Relaxed structures: CdZn5Se4Te2

Biaxial strain was applied to CdZn5Se4Te2 in the (0001) plane. Positive strain is tensile. Indices refer to the conventional cell of the ordered crystal (P31m). The atoms and the rest of the lattice relaxed, so that the only stress is the imposed one.

CdZn5Se4Te2 (P31m), -1.6% biaxial strain in the (0001) plane, relaxed in HSE06 (VASP):
{"group": "P31m", "cell": {"a": 7.121, "c": 6.933}, "sites": [["Cd", "1a", 0, 0, 0.5123], ["Se", "1a", 0, 0, 0.8961], ["Se", "3c", 0, 0.3457, 0.3678], ["Te", "2b", "1/3", "2/3", 0.8666], ["Zn", "2b", "1/3", "2/3", 0.4834], ["Zn", "3c", 0, 0.3233, 0.0127]]}

CdZn5Se4Te2 (P31m), -1.6% biaxial strain in the (0001) plane, relaxed in PBEsol (VASP):
{"group": "P31m", "cell": {"a": 7.04, "c": 6.867}, "sites": [["Cd", "1a", 0, 0, 0.513], ["Se", "1a", 0, 0, 0.8967], ["Se", "3c", 0, 0.3463, 0.3673], ["Te", "2b", "1/3", "2/3", 0.8659], ["Zn", "2b", "1/3", "2/3", 0.484], ["Zn", "3c", 0, 0.3236, 0.0129]]}

CdZn5Se4Te2 (P31m), -1.6% biaxial strain in the (0001) plane, relaxed in r2SCAN (VASP):
{"group": "P31m", "cell": {"a": 7.084, "c": 6.907}, "sites": [["Cd", "1a", 0, 0, 0.5133], ["Se", "1a", 0, 0, 0.898], ["Se", "3c", 0, 0.3469, 0.3671], ["Te", "2b", "1/3", "2/3", 0.866], ["Zn", "2b", "1/3", "2/3", 0.4837], ["Zn", "3c", 0, 0.3237, 0.0127]]}

CdZn5Se4Te2 (P31m), -0.8% biaxial strain in the (0001) plane, relaxed in HSE06 (VASP):
{"group": "P31m", "cell": {"a": 7.178, "c": 6.898}, "sites": [["Cd", "1a", 0, 0, 0.5101], ["Se", "1a", 0, 0, 0.8968], ["Se", "3c", 0, 0.3459, 0.369], ["Te", "2b", "1/3", "2/3", 0.868], ["Zn", "2b", "1/3", "2/3", 0.4826], ["Zn", "3c", 0, 0.3231, 0.0116]]}

CdZn5Se4Te2 (P31m), -0.8% biaxial strain in the (0001) plane, relaxed in PBEsol (VASP):
{"group": "P31m", "cell": {"a": 7.097, "c": 6.832}, "sites": [["Cd", "1a", 0, 0, 0.5106], ["Se", "1a", 0, 0, 0.8973], ["Se", "3c", 0, 0.3466, 0.3685], ["Te", "2b", "1/3", "2/3", 0.8675], ["Zn", "2b", "1/3", "2/3", 0.4832], ["Zn", "3c", 0, 0.3233, 0.0117]]}

CdZn5Se4Te2 (P31m), -0.8% biaxial strain in the (0001) plane, relaxed in r2SCAN (VASP):
{"group": "P31m", "cell": {"a": 7.142, "c": 6.874}, "sites": [["Cd", "1a", 0, 0, 0.5105], ["Se", "1a", 0, 0, 0.8982], ["Se", "3c", 0, 0.3472, 0.3682], ["Te", "2b", "1/3", "2/3", 0.8676], ["Zn", "2b", "1/3", "2/3", 0.4832], ["Zn", "3c", 0, 0.323, 0.0117]]}

CdZn5Se4Te2 (P31m), +0.8% biaxial strain in the (0001) plane, relaxed in HSE06 (VASP):
{"group": "P31m", "cell": {"a": 7.294, "c": 6.832}, "sites": [["Cd", "1a", 0, 0, 0.5057], ["Se", "1a", 0, 0, 0.8979], ["Se", "3c", 0, 0.3463, 0.3712], ["Te", "2b", "1/3", "2/3", 0.8708], ["Zn", "2b", "1/3", "2/3", 0.4813], ["Zn", "3c", 0, 0.3225, 0.0096]]}

CdZn5Se4Te2 (P31m), +0.8% biaxial strain in the (0001) plane, relaxed in PBEsol (VASP):
{"group": "P31m", "cell": {"a": 7.212, "c": 6.763}, "sites": [["Cd", "1a", 0, 0, 0.506], ["Se", "1a", 0, 0, 0.8986], ["Se", "3c", 0, 0.3471, 0.3709], ["Te", "2b", "1/3", "2/3", 0.8704], ["Zn", "2b", "1/3", "2/3", 0.4817], ["Zn", "3c", 0, 0.3229, 0.0095]]}

CdZn5Se4Te2 (P31m), +0.8% biaxial strain in the (0001) plane, relaxed in r2SCAN (VASP):
{"group": "P31m", "cell": {"a": 7.257, "c": 6.81}, "sites": [["Cd", "1a", 0, 0, 0.5057], ["Se", "1a", 0, 0, 0.8992], ["Se", "3c", 0, 0.3477, 0.3704], ["Te", "2b", "1/3", "2/3", 0.8704], ["Zn", "2b", "1/3", "2/3", 0.482], ["Zn", "3c", 0, 0.3225, 0.0097]]}

CdZn5Se4Te2 (P31m), +1.6% biaxial strain in the (0001) plane, relaxed in HSE06 (VASP):
{"group": "P31m", "cell": {"a": 7.352, "c": 6.799}, "sites": [["Cd", "1a", 0, 0, 0.5036], ["Se", "1a", 0, 0, 0.8984], ["Se", "3c", 0, 0.3464, 0.3722], ["Te", "2b", "1/3", "2/3", 0.872], ["Zn", "2b", "1/3", "2/3", 0.4806], ["Zn", "3c", 0, 0.3223, 0.0086]]}

CdZn5Se4Te2 (P31m), +1.6% biaxial strain in the (0001) plane, relaxed in PBEsol (VASP):
{"group": "P31m", "cell": {"a": 7.269, "c": 6.73}, "sites": [["Cd", "1a", 0, 0, 0.5039], ["Se", "1a", 0, 0, 0.8992], ["Se", "3c", 0, 0.3472, 0.372], ["Te", "2b", "1/3", "2/3", 0.8718], ["Zn", "2b", "1/3", "2/3", 0.4809], ["Zn", "3c", 0, 0.3226, 0.0084]]}

CdZn5Se4Te2 (P31m), +1.6% biaxial strain in the (0001) plane, relaxed in r2SCAN (VASP):
{"group": "P31m", "cell": {"a": 7.314, "c": 6.776}, "sites": [["Cd", "1a", 0, 0, 0.5045], ["Se", "1a", 0, 0, 0.9005], ["Se", "3c", 0, 0.3478, 0.3715], ["Te", "2b", "1/3", "2/3", 0.8713], ["Zn", "2b", "1/3", "2/3", 0.4807], ["Zn", "3c", 0, 0.3231, 0.0088]]}

CdZn5Se4Te2 (P31m), +1.6% biaxial strain in the (0001) plane, other dimensions held, relaxed in HSE06 (VASP):
{"group": "P31m", "cell": {"a": 7.352, "c": 6.865}, "sites": [["Cd", "1a", 0, 0, 0.505], ["Se", "1a", 0, 0, 0.8979], ["Se", "3c", 0, 0.3462, 0.3713], ["Te", "2b", "1/3", "2/3", 0.8713], ["Zn", "2b", "1/3", "2/3", 0.4813], ["Zn", "3c", 0, 0.3224, 0.0093]]}

CdZn5Se4Te2 (P31m), +1.6% biaxial strain in the (0001) plane, other dimensions held, relaxed in PBEsol (VASP):
{"group": "P31m", "cell": {"a": 7.269, "c": 6.797}, "sites": [["Cd", "1a", 0, 0, 0.5054], ["Se", "1a", 0, 0, 0.8986], ["Se", "3c", 0, 0.347, 0.371], ["Te", "2b", "1/3", "2/3", 0.8709], ["Zn", "2b", "1/3", "2/3", 0.4817], ["Zn", "3c", 0, 0.3227, 0.0092]]}

CdZn5Se4Te2 (P31m), +1.6% biaxial strain in the (0001) plane, other dimensions held, relaxed in r2SCAN (VASP):
{"group": "P31m", "cell": {"a": 7.314, "c": 6.842}, "sites": [["Cd", "1a", 0, 0, 0.5055], ["Se", "1a", 0, 0, 0.8997], ["Se", "3c", 0, 0.3477, 0.3705], ["Te", "2b", "1/3", "2/3", 0.8705], ["Zn", "2b", "1/3", "2/3", 0.4816], ["Zn", "3c", 0, 0.3232, 0.0096]]}
